Relaxed structures: CoNiSi4

The amount of Ge in CoNiSi4 was varied, by putting it in place of one Si atom in cells of 24, 12 and 6 atoms. In each cell the atoms and the lattice relaxed.

CoNiSi4 (P4/mmm), relaxed in SCAN (GPAW):
{"group": "P4/mmm", "cell": {"a": 3.771, "c": 5.319}, "sites": [["Co", "1d", 0.5, 0.5, 0.5], ["Ni", "1a", 0, 0, 0], ["Si", "4i", 0, 0.5, 0.2537]]}

Ge substituting for Si in CoNiSi4 (P4/mmm), 6.25% Ge, relaxed in PBEsol (VASP):
24
Lattice="3.7852 -5.3481 -3.7849 3.7852 -5.3481 3.7849 -3.7852 -5.3481 3.7849" pbc="T T T"
Si 3.8 -6.709 -1.908
Si 1.893 -9.358 0
Si 5.678 -9.34 0
Ge 1.893 -6.69 0
Si 1.893 -3.972 0
Si 3.77 -12.057 1.877
Si 0.001 -9.338 1.891
Si 3.784 -9.338 1.891
Co 1.893 -8.037 1.913
Co 5.678 -8.027 1.891
Si -0.015 -6.709 1.908
Si 3.8 -6.709 1.908
Si -0.001 -3.99 1.894
Co 1.893 -2.679 1.894
Si 1.893 -12.059 3.785
Ni 0.03 -10.678 3.785
Ni 3.755 -10.678 3.785
Si 1.893 -9.331 3.785
Si -1.893 -6.708 3.785
Si 1.893 -6.708 3.785
Ni 0.002 -5.348 3.785
Ni 3.783 -5.348 3.785
Si 0.001 -9.338 5.679
Co 1.893 -8.037 5.656

Ge substituting for Si in CoNiSi4 (P4/mmm), 12.5% Ge, relaxed in PBEsol (VASP):
12
Lattice="-3.7932 0 3.7919 3.7932 0 3.7919 -3.7932 5.3888 0" pbc="T T T"
Si 0 1.369 1.896
Co -1.897 2.673 1.872
Si -3.793 4.015 1.896
Ni -3.764 0.02 3.792
Ni -0.029 0.02 3.792
Si -1.897 1.358 3.792
Si 1.897 1.382 3.792
Si -5.69 4.016 3.792
Ge -1.897 4.033 3.792
Si 0 1.369 5.688
Co -1.897 2.673 5.712
Si -3.793 4.015 5.688

Ge substituting for Si in CoNiSi4 (P4/mmm), 25% Ge, relaxed in PBEsol (VASP):
6
Lattice="3.8352 0 0 0 0 -3.8314 0 5.3877 0" pbc="T T T"
Si 0 1.367 -1.916
Co 1.918 2.645 -1.916
Si 0 4.011 -1.916
Ni 0 0.048 0
Si 1.918 1.367 0
Ge 1.918 4.031 0

Ge substituting for Si in CoNiSi4 (P4/mmm), 25% Ge, relaxed in SCAN (GPAW):
6
Lattice="3.829 0 0 0 0 -3.8276 0 5.3782 0" pbc="T T T"
Si 0 1.362 -1.914
Co 1.915 2.643 -1.914
Si 0 4.006 -1.914
Ni 0 0.045 0
Si 1.915 1.365 0
Ge 1.915 4.024 0
